Relaxed structures: InP

Biaxial strain was applied to InP in the (001) plane. Positive strain is tensile. The atoms and the rest of the lattice relaxed, so that the only stress is the imposed one.

InP (F-43m), -2% biaxial strain in the (001) plane, relaxed in PBEsol (GPAW):
{"group": "I-4m2", "cell": {"a": 4.067, "c": 5.999}, "sites": [["In", "2a", 0, 0, 0], ["P", "2d", 0, 0.5, 0.75]]}

InP (F-43m), +1% biaxial strain in the (001) plane, relaxed in PBEsol (GPAW):
{"group": "I-4m2", "cell": {"a": 4.192, "c": 5.803}, "sites": [["In", "2a", 0, 0, 0], ["P", "2c", 0, 0.5, 0.25]]}

InP (F-43m), +2% biaxial strain in the (001) plane, relaxed in PBEsol (GPAW):
{"group": "I-4m2", "cell": {"a": 4.233, "c": 5.736}, "sites": [["In", "2a", 0, 0, 0], ["P", "2d", 0, 0.5, 0.75]]}

InP (F-43m), +2% biaxial strain in the (001) plane, other dimensions held, relaxed in PBEsol (GPAW):
{"group": "I-4m2", "cell": {"a": 4.233, "c": 5.869}, "sites": [["In", "2a", 0, 0, 0], ["P", "2d", 0, 0.5, 0.75]]}
